Trigonal GeBi2Sb2Te7 from first principles

The starting structure is that of GeBi4Te7 (P-3m1), with 1/2 of the Bi replaced by Sb in one ordered arrangement.

How was it computed?
We optimised the atoms and lattice with plane-wave rev-vdW-DF2 in Quantum ESPRESSO, keeping the symmetry. We then ran the hybrid HSE06@PBE (GPAW) and GLLB-SC (GPAW) on the result.

Computing times, on virtual CPUs of a shared server
Method | k-points | One run
rev-vdW-DF2 (Quantum ESPRESSO) | 7×7×1 | not given
GLLB-SC (GPAW) | 7×7×1 | 5.2 min on 2 CPUs
HSE06@PBE (GPAW) | 4×4×1 | 4.3 min on 4 CPUs
One run is the wall time to compute the 12-atom cell from scratch, at fixed geometry with those k-points, plus any analysis of its bands, orbitals and charges, which differs between methods.

The HSE06@PBE k-mesh misses a band edge, which was reached by a step of 0.30 eV along the rev-vdW-DF2 bands. Spin-orbit coupling is left out of the properties listed below, though the crystal holds Bi and Te.

Where are the atoms?
Trigonal, P-3m1 (No. 164), with a = 4.351 Å, c = 23.910 Å
Ge 1a (0, 0, 0)
Sb 2d (2/3, 1/3, 0.1531)
Te 2d (1/3, 2/3, 0.0698), 1b (0, 0, 1/2), 2c (0, 0, 0.2239), 2d (1/3, 2/3, 0.3391)
Bi 2d (2/3, 1/3, 0.4132)

Ge has 6 Te at 3.02 Å; Bi has 6 Te at 3.07 to 3.26 Å; Sb has 6 Te at 3.03 to 3.21 Å.

What does the calculation predict?
Property | Method and value
Band gap (eV) | rev-vdW-DF2 gives 0.29, HSE06@PBE gives 0.48, GLLB-SC gives 0.60
Formation energy (eV/atom) | rev-vdW-DF2 gives −0.169
Volume per atom (Å³) | rev-vdW-DF2 gives 32.67
Harmonic-mean electron mass (m_e) | GLLB-SC gives 0.129
Harmonic-mean hole mass (m_e) | GLLB-SC gives 0.08

The rev-vdW-DF2 gap is so narrow that the bands may be crossed or inverted.